Relaxed structures: Rb5Cl4I

Films of Rb5Cl4I with (100) faces were cut to different thicknesses. Each has the bulk's composition, and bare surfaces. Indices refer to the conventional cell of the ordered crystal (C2/m). On the cubic axes of the simpler crystal in which Cl and I aren't told apart, (100) is of the type {211}. The in-plane lattice was held at the bulk's, and all atoms relaxed.

Rb5Cl4I (C2/m), relaxed in HSE06 (VASP):
{"group": "C2/m", "cell": {"a": 15.981, "b": 4.811, "c": 11.846, "beta": 119.42}, "sites": [["Cl", "4i", 0.0969, 0.5, 0.9014], ["Cl", "4i", 0.2021, 0, 0.2922], ["I", "2c", 0, 0, 0.5], ["Rb", "2a", 0, 0, 0], ["Rb", "4i", 0.1105, 0.5, 0.3878], ["Rb", "4i", 0.2056, 0, 0.8151]]}

Rb5Cl4I (C2/m), relaxed in vdW-DF2 (VASP):
{"group": "C2/m", "cell": {"a": 15.972, "b": 4.825, "c": 11.838, "beta": 119.41}, "sites": [["Cl", "4i", 0.095, 0.5, 0.8991], ["Cl", "4i", 0.204, 0, 0.2911], ["I", "2c", 0, 0, 0.5], ["Rb", "2a", 0, 0, 0], ["Rb", "4i", 0.1127, 0.5, 0.3886], ["Rb", "4i", 0.2055, 0, 0.8174]]}

The (100) surface of Rb5Cl4I (C2/m), 6.8 Å film, relaxed in HSE06 (VASP):
10
Lattice="11.8463 0 0 0 4.8112 0 0 0 18.6026" pbc="T T F"
Cl 5.734 2.406 6.641
Rb 0.553 2.406 6.78
Rb 7.362 0 7.623
Cl 1.912 0 8.036
Rb 3.931 2.406 9.301
I 9.854 2.406 9.301
Cl 5.951 0 10.566
Rb 0.501 0 10.98
Rb 7.309 2.406 11.823
Cl 2.128 2.406 11.961

The (100) surface of Rb5Cl4I (C2/m), 6.8 Å film, relaxed in PBEsol (VASP):
10
Lattice="11.6329 0 0 0 4.7232 0 0 0 18.6026" pbc="T T F"
Cl 5.608 2.362 6.661
Rb 0.541 2.362 6.806
Rb 7.239 0 7.637
Cl 1.878 0 8.078
Rb 3.86 2.362 9.301
I 9.677 2.362 9.301
Cl 5.843 0 10.525
Rb 0.482 0 10.965
Rb 7.18 2.362 11.796
Cl 2.113 2.362 11.941

The (100) surface of Rb5Cl4I (C2/m), 6.8 Å film, relaxed in r2SCAN (VASP):
10
Lattice="11.7416 0 0 0 4.7846 0 0 0 18.6026" pbc="T T F"
Cl 5.629 2.392 6.607
Rb 0.591 2.392 6.764
Rb 7.295 0 7.597
Cl 1.905 0 8.094
Rb 3.896 2.392 9.301
I 9.767 2.392 9.301
Cl 5.888 0 10.509
Rb 0.498 0 11.006
Rb 7.201 2.392 11.839
Cl 2.164 2.392 11.995

The (100) surface of Rb5Cl4I (C2/m), 6.8 Å film, relaxed in vdW-DF2 (VASP):
10
Lattice="11.838 0 0 0 4.8246 0 0 0 18.6026" pbc="T T F"
Cl 5.626 2.412 6.54
Rb 0.611 2.412 6.707
Rb 7.334 0 7.56
Cl 1.934 0 8.086
Rb 3.928 2.412 9.301
I 9.847 2.412 9.301
Cl 5.923 0 10.517
Rb 0.522 0 11.043
Rb 7.246 2.412 11.896
Cl 2.231 2.412 12.063

The (100) surface of Rb5Cl4I (C2/m), 13.6 Å film, relaxed in HSE06 (VASP):
20
Lattice="11.8463 0 0 0 4.8112 0 0 0 25.4193" pbc="T T F"
Rb 2.164 2.406 6.379
Cl 5.29 2.406 6.655
Rb 7.182 0 7.639
Cl 2.232 0 8.312
I 9.842 2.406 8.616
Rb 4.06 2.406 9.716
Rb 0.01 0 10.609
Cl 5.976 0 10.819
Rb 7.966 2.406 11.92
Cl 1.895 2.406 12.165
Cl 9.899 0 13.254
Rb 3.828 0 13.499
Cl 5.818 2.406 14.6
Rb 11.784 2.406 14.811
Rb 7.734 0 15.703
I 1.951 0 16.804
Cl 9.562 2.406 17.107
Rb 4.612 2.406 17.78
Cl 6.504 0 18.765
Rb 9.629 0 19.04

The (100) surface of Rb5Cl4I (C2/m), 13.6 Å film, relaxed in PBEsol (VASP):
20
Lattice="11.6329 0 0 0 4.7232 0 0 0 25.4193" pbc="T T F"
Rb 2.081 2.362 6.478
Cl 5.17 2.362 6.738
Rb 7.044 0 7.726
Cl 2.205 0 8.397
I 9.675 2.362 8.68
Rb 3.996 2.362 9.757
Rb 0.01 0 10.652
Cl 5.885 0 10.857
Rb 7.836 2.362 11.944
Cl 1.849 2.362 12.159
Cl 9.732 0 13.261
Rb 3.745 0 13.475
Cl 5.696 2.362 14.562
Rb 11.571 2.362 14.767
Rb 7.585 0 15.663
I 1.906 0 16.739
Cl 9.376 2.362 17.023
Rb 4.537 2.362 17.694
Cl 6.411 0 18.681
Rb 9.5 0 18.942

The (100) surface of Rb5Cl4I (C2/m), 13.6 Å film, relaxed in r2SCAN (VASP):
20
Lattice="11.7416 0 0 0 4.7846 0 0 0 25.4193" pbc="T T F"
Rb 2.037 2.392 6.453
Cl 5.195 2.392 6.673
Rb 7.1 0 7.654
Cl 2.253 0 8.392
I 9.793 2.392 8.609
Rb 4.054 2.392 9.731
Rb 0.016 0 10.639
Cl 5.962 0 10.843
Rb 7.919 2.392 11.944
Cl 1.863 2.392 12.152
Cl 9.827 0 13.267
Rb 3.77 0 13.475
Cl 5.727 2.392 14.577
Rb 11.673 2.392 14.78
Rb 7.636 0 15.688
I 1.897 0 16.81
Cl 9.437 2.392 17.027
Rb 4.589 2.392 17.765
Cl 6.494 0 18.747
Rb 9.652 0 18.967

The (100) surface of Rb5Cl4I (C2/m), 13.6 Å film, relaxed in vdW-DF2 (VASP):
20
Lattice="11.838 0 0 0 4.8246 0 0 0 25.4193" pbc="T T F"
Rb 1.944 2.412 6.399
Cl 5.184 2.412 6.585
Rb 7.127 0 7.572
Cl 2.248 0 8.366
I 9.892 2.412 8.531
Rb 4.078 2.412 9.699
Rb 0.01 0 10.632
Cl 6.01 0 10.819
Rb 7.985 2.412 11.929
Cl 1.881 2.412 12.15
Cl 9.905 0 13.27
Rb 3.8 0 13.491
Cl 5.775 2.412 14.6
Rb 11.775 2.412 14.788
Rb 7.707 0 15.72
I 1.893 0 16.888
Cl 9.537 2.412 17.054
Rb 4.658 2.412 17.847
Cl 6.601 0 18.834
Rb 9.841 0 19.02

The (100) surface of Rb5Cl4I (C2/m), 20.5 Å film, relaxed in HSE06 (VASP):
30
Lattice="11.8463 0 0 0 4.8112 0 0 0 32.236" pbc="T T F"
Rb 2.165 2.406 6.229
Cl 5.28 2.406 6.52
Rb 7.184 0 7.537
Cl 2.154 0 8.167
I 9.776 2.406 8.641
Rb 4.008 2.406 9.551
Rb 11.839 0 10.563
Cl 5.949 0 10.654
Rb 7.877 2.406 11.921
Cl 1.904 2.406 12.038
Rb 4.017 0 13.295
Cl 9.751 0 13.271
Rb 11.583 2.406 14.6
Cl 5.961 2.406 14.719
I 1.939 0 16.118
Rb 7.862 0 16.118
Cl 9.764 2.406 17.517
Rb 4.142 2.406 17.636
Rb 11.708 0 18.941
Cl 5.973 0 18.965
Cl 1.975 2.406 20.198
Rb 7.848 2.406 20.315
Cl 9.776 0 21.582
Rb 3.886 0 21.673
Rb 11.717 2.406 22.685
I 5.949 2.406 23.595
Cl 1.725 0 24.069
Rb 8.541 0 24.699
Cl 10.445 2.406 25.716
Rb 1.714 2.406 26.007

The (100) surface of Rb5Cl4I (C2/m), 20.5 Å film, relaxed in PBEsol (VASP):
30
Lattice="11.6329 0 0 0 4.7232 0 0 0 32.236" pbc="T T F"
Rb 2.028 2.362 6.41
Cl 5.126 2.362 6.645
Rb 7.031 0 7.635
Cl 2.114 0 8.333
I 9.624 2.362 8.709
Rb 3.936 2.362 9.649
Cl 5.866 0 10.715
Rb 11.614 0 10.677
Rb 7.743 2.362 11.965
Cl 1.861 2.362 12.114
Rb 3.946 0 13.319
Cl 9.564 0 13.316
Rb 11.36 2.362 14.636
Cl 5.854 2.362 14.724
I 1.904 0 16.118
Rb 7.721 0 16.118
Cl 9.588 2.362 17.512
Rb 4.081 2.362 17.6
Cl 5.877 0 18.919
Rb 11.496 0 18.917
Cl 1.948 2.362 20.122
Rb 7.699 2.362 20.271
Cl 9.575 0 21.521
Rb 3.828 0 21.559
Rb 11.506 2.362 22.587
I 5.817 2.362 23.527
Cl 1.695 0 23.903
Rb 8.41 0 24.601
Cl 10.315 2.362 25.591
Rb 1.781 2.362 25.826

The (100) surface of Rb5Cl4I (C2/m), 20.5 Å film, relaxed in r2SCAN (VASP):
30
Lattice="11.7416 0 0 0 4.7846 0 0 0 32.236" pbc="T T F"
Rb 1.985 2.392 6.389
Cl 5.163 2.392 6.566
Rb 7.111 0 7.528
Cl 2.186 0 8.332
I 9.782 2.392 8.597
Rb 4.018 2.392 9.609
Rb 0.007 0 10.656
Cl 5.978 0 10.664
Rb 7.851 2.392 11.918
Cl 1.896 2.392 12.098
Rb 4.001 0 13.283
Cl 9.663 0 13.298
Rb 11.463 2.392 14.637
Cl 5.923 2.392 14.699
I 1.922 0 16.118
Rb 7.793 0 16.118
Cl 9.662 2.392 17.537
Rb 4.122 2.392 17.599
Cl 5.923 0 18.938
Rb 11.585 0 18.953
Cl 1.949 2.392 20.138
Rb 7.735 2.392 20.318
Rb 3.837 0 21.58
Cl 9.608 0 21.572
Rb 11.568 2.392 22.627
I 5.804 2.392 23.639
Cl 1.658 0 23.904
Rb 8.475 0 24.708
Cl 10.422 2.392 25.67
Rb 1.859 2.392 25.847

The (100) surface of Rb5Cl4I (C2/m), 20.5 Å film, relaxed in vdW-DF2 (VASP):
30
Lattice="11.838 0 0 0 4.8246 0 0 0 32.236" pbc="T T F"
Rb 1.852 2.412 6.332
Cl 5.126 2.412 6.451
Rb 7.12 0 7.4
Cl 2.17 0 8.298
I 9.879 2.412 8.477
Rb 4.036 2.412 9.552
Cl 6.032 0 10.593
Rb 11.826 0 10.637
Rb 7.917 2.412 11.857
Cl 1.9 2.412 12.078
Rb 4.038 0 13.247
Cl 9.726 0 13.277
Rb 11.539 2.412 14.637
Cl 5.979 2.412 14.672
I 1.938 0 16.118
Rb 7.857 0 16.118
Rb 4.174 2.412 17.598
Cl 9.735 2.412 17.564
Cl 5.988 0 18.959
Rb 11.676 0 18.989
Cl 1.975 2.412 20.158
Rb 7.797 2.412 20.379
Rb 3.887 0 21.599
Cl 9.681 0 21.643
Rb 11.677 2.412 22.684
I 5.835 2.412 23.759
Cl 1.705 0 23.938
Rb 8.593 0 24.836
Cl 10.587 2.412 25.785
Rb 2.023 2.412 25.904
